Relaxed structures: MgPd6Zn5

One point defect at a time was put into MgPd6Zn5: Zn vacancy (site 2 of 3); Zn vacancy (site 3 of 3); Mg-on-Zn antisite (site 3 of 3). The perfect cell has 36 atoms. Its lattice was held, and the atoms relaxed.

A neutral Zn vacancy (site 2 of 3) in MgPd6Zn5 (Cmmm), 36-atom cell, relaxed in r2SCAN:
35
Lattice="4.1151 0 -6.6682 -6.1727 -6.1919 0 -6.1727 6.1919 0" pbc="T T T"
Zn -4.144 -4.076 -6.661
Zn -2.085 -2.071 -6.665
Mg -8.146 -0.063 -6.659
Pd -2.057 -4.113 -4.982
Pd -0.001 -2.088 -4.999
Pd -2.079 0.004 -4.988
Pd 2.071 0.004 -4.991
Pd -4.113 2.074 -4.998
Pd -0.002 2.107 -4.989
Pd -2.053 4.097 -4.958
Pd -4.118 -2.079 -4.944
Pd -6.162 0.009 -4.896
Zn -0.012 0.015 -3.371
Zn -4.123 -4.132 -3.341
Zn -6.176 -2.061 -3.329
Zn -2.058 -2.046 -3.334
Zn -8.23 -0.006 -3.334
Zn -4.103 0.015 -3.297
Zn -2.058 2.042 -3.334
Zn -6.164 2.06 -3.327
Zn -4.112 4.131 -3.339
Pd -10.298 0.009 -1.772
Pd -6.175 -4.118 -1.67
Pd -8.235 -2.095 -1.711
Pd -4.115 -2.088 -1.67
Pd -6.186 0.004 -1.678
Pd -2.036 0.004 -1.681
Pd -8.231 2.079 -1.687
Pd -4.113 2.107 -1.679
Pd -6.169 4.113 -1.724
Mg -8.315 -0.063 -0.009
Mg -4.115 0.018 0
Zn -10.288 2.04 0
Zn -6.144 2.116 -0.007
Zn -8.202 4.121 -0.003

A neutral Zn vacancy (site 2 of 3) in MgPd6Zn5 (Cmmm), 36-atom cell, relaxed in PBEsol:
35
Lattice="4.0791 0 -6.6888 -6.1186 -6.1338 0 -6.1186 6.1338 0" pbc="T T T"
Zn -4.106 -4.035 -6.681
Zn -2.068 -2.052 -6.687
Mg -8.068 -0.068 -6.678
Pd -2.038 -4.073 -4.996
Pd -4.082 -2.059 -4.958
Pd -0.001 -2.069 -5.014
Pd -2.062 0.004 -5.005
Pd 2.053 0.004 -5.002
Pd -4.078 2.054 -5.013
Pd -0.003 2.091 -5.008
Pd -2.034 4.057 -4.968
Pd -6.107 0.009 -4.904
Zn -4.088 -4.091 -3.352
Zn -0.015 0.016 -3.385
Zn -4.078 4.09 -3.353
Zn -6.119 -2.044 -3.336
Zn -2.04 -2.026 -3.344
Zn -8.158 -0.004 -3.344
Zn -4.064 0.016 -3.304
Zn -6.11 2.043 -3.336
Zn -2.04 2.02 -3.344
Pd -10.21 0.009 -1.785
Pd -6.12 -4.08 -1.676
Pd -8.164 -2.077 -1.721
Pd -4.078 -2.069 -1.675
Pd -6.132 0.004 -1.686
Pd -2.017 0.004 -1.684
Pd -8.159 2.061 -1.693
Pd -4.076 2.091 -1.681
Pd -6.115 4.074 -1.731
Mg -8.249 -0.068 -0.011
Mg -4.079 0.018 0
Zn -10.198 2.021 0
Zn -6.092 2.098 -0.008
Zn -8.13 4.082 -0.002

A neutral Zn vacancy (site 3 of 3) in MgPd6Zn5 (Cmmm), 36-atom cell, relaxed in r2SCAN:
35
Lattice="4.1151 0 -6.6682 -6.1727 -6.1919 0 -6.1727 6.1919 0" pbc="T T T"
Zn -2.071 -2.071 -6.664
Mg -0.006 0.016 -6.65
Zn -6.176 2.058 -6.653
Pd -2.063 -4.111 -4.953
Pd -4.135 -2.085 -4.959
Pd -0.002 -2.084 -4.958
Pd -6.174 -0.032 -4.956
Pd 2.067 0.01 -4.955
Pd -4.11 2.078 -4.972
Pd -0.002 2.111 -4.971
Pd -2.042 4.107 -4.994
Pd -2.065 0.006 -4.937
Zn -4.15 -4.1 -3.33
Zn -2.082 -2.054 -3.323
Zn -8.193 -0.043 -3.339
Zn -4.152 -0.043 -3.33
Zn 0 0.026 -3.334
Zn -6.173 2.026 -3.334
Zn -2.023 2.092 -3.339
Zn -4.091 4.138 -3.345
Pd -6.171 -4.081 -1.697
Pd -8.21 -2.085 -1.709
Pd -4.131 -2.085 -1.674
Pd -10.28 0.006 -1.731
Pd -6.172 -0.032 -1.713
Pd -2.067 0.01 -1.713
Pd -8.235 2.078 -1.697
Pd -4.11 2.081 -1.715
Pd -6.17 4.108 -1.711
Mg -6.166 -6.176 -0.018
Zn -8.23 -4.107 0
Zn -10.274 -2.071 -0.004
Mg -8.23 -0.012 0
Zn -6.169 2.058 -0.015
Zn -8.23 4.124 0

A neutral Zn vacancy (site 3 of 3) in MgPd6Zn5 (Cmmm), 36-atom cell, relaxed in PBEsol:
35
Lattice="4.0791 0 -6.6888 -6.1186 -6.1338 0 -6.1186 6.1338 0" pbc="T T T"
Zn -2.053 -2.052 -6.683
Mg -0.007 0.016 -6.672
Zn -6.122 2.04 -6.674
Pd -2.044 -4.072 -4.967
Pd -4.101 -2.066 -4.97
Pd -0.002 -2.065 -4.971
Pd -6.119 -0.036 -4.964
Pd 2.048 0.01 -4.968
Pd -4.075 2.059 -4.985
Pd -0.002 2.095 -4.982
Pd -2.022 4.068 -5.005
Pd -2.047 0.006 -4.95
Zn -4.055 4.099 -3.355
Zn -4.112 -4.061 -3.34
Zn -2.063 -2.035 -3.334
Zn -8.124 -0.041 -3.349
Zn -4.113 -0.041 -3.34
Zn 0 0.026 -3.344
Zn -6.119 2.008 -3.344
Zn -2.006 2.072 -3.349
Pd -6.117 -4.038 -1.707
Pd -8.136 -2.066 -1.718
Pd -4.096 -2.066 -1.684
Pd -10.19 0.006 -1.739
Pd -6.118 -0.036 -1.725
Pd -2.048 0.01 -1.721
Pd -8.163 2.059 -1.704
Pd -4.074 2.062 -1.721
Pd -6.116 4.068 -1.718
Mg -6.112 -6.118 -0.017
Zn -8.158 -4.067 0
Zn -10.184 -2.052 -0.006
Mg -8.158 -0.012 0
Zn -6.115 2.04 -0.014
Zn -8.158 4.085 0

A neutral Mg-on-Zn antisite (site 3 of 3) in MgPd6Zn5 (Cmmm), 36-atom cell, relaxed in r2SCAN:
36
Lattice="4.1151 0 -6.6682 -6.1727 -6.1919 0 -6.1727 6.1919 0" pbc="T T T"
Zn -2.061 2.077 -6.661
Mg -2.062 6.184 -6.661
Zn -6.186 -2.066 -6.633
Pd -2.055 -4.104 -4.984
Pd -4.084 -2.087 -5.005
Pd -0.001 -2.084 -4.981
Pd -6.173 0.031 -4.978
Pd -2.056 -0.002 -4.968
Pd 2.056 -0.003 -4.96
Pd -4.117 2.086 -4.974
Pd 0 2.058 -4.996
Pd -2.088 4.105 -4.983
Zn -4.113 -4.141 -3.338
Mg -6.173 -2.057 -3.334
Zn -2.052 -2.053 -3.341
Zn -8.232 0.001 -3.331
Zn -4.113 0.001 -3.337
Zn 0 -0.004 -3.334
Zn -6.173 2.06 -3.334
Zn -2.059 2.051 -3.331
Zn -4.121 4.139 -3.327
Pd -6.173 -4.134 -1.672
Pd -8.261 -2.087 -1.663
Pd -4.085 -2.087 -1.685
Pd -10.29 -0.002 -1.7
Pd -6.172 0.031 -1.69
Pd -2.056 -0.003 -1.709
Pd -8.228 2.086 -1.694
Pd -4.117 2.088 -1.684
Pd -6.172 4.108 -1.687
Zn -4.112 -4.115 -0.007
Zn -6.159 -2.066 -0.035
Mg -8.23 0.007 0
Mg -4.111 -0.008 -0.007
Zn -2.058 2.058 0
Zn -8.23 4.122 0

A neutral Mg-on-Zn antisite (site 3 of 3) in MgPd6Zn5 (Cmmm), 36-atom cell, relaxed in PBEsol:
36
Lattice="4.0791 0 -6.6888 -6.1186 -6.1338 0 -6.1186 6.1338 0" pbc="T T T"
Zn -6.133 -2.047 -6.657
Zn -2.044 2.059 -6.683
Mg -2.044 6.125 -6.683
Pd -2.037 -4.066 -4.998
Pd -4.049 -2.069 -5.023
Pd 0 -2.065 -4.993
Pd -6.12 0.031 -4.993
Pd -2.038 -0.001 -4.98
Pd 2.038 -0.003 -4.971
Pd 0 2.039 -5.013
Pd -4.081 2.068 -4.987
Pd -2.07 4.066 -5
Zn -2.036 -2.034 -3.352
Zn -4.078 -4.101 -3.349
Mg -6.119 -2.039 -3.344
Zn -8.159 0 -3.341
Zn -4.078 0 -3.348
Zn 0 -0.002 -3.344
Zn -6.119 2.04 -3.344
Zn -2.04 2.033 -3.34
Zn -4.083 4.1 -3.337
Pd -6.118 -4.094 -1.676
Pd -8.189 -2.069 -1.666
Pd -4.048 -2.068 -1.689
Pd -10.199 -0.001 -1.709
Pd -6.118 0.031 -1.696
Pd -2.038 -0.003 -1.718
Pd -8.156 2.068 -1.702
Pd -4.081 2.068 -1.691
Pd -6.119 4.068 -1.696
Zn -4.075 -4.075 -0.006
Zn -6.104 -2.047 -0.032
Mg -8.158 0.008 0
Mg -4.074 -0.008 -0.006
Zn -2.04 2.038 0
Zn -8.158 4.082 0
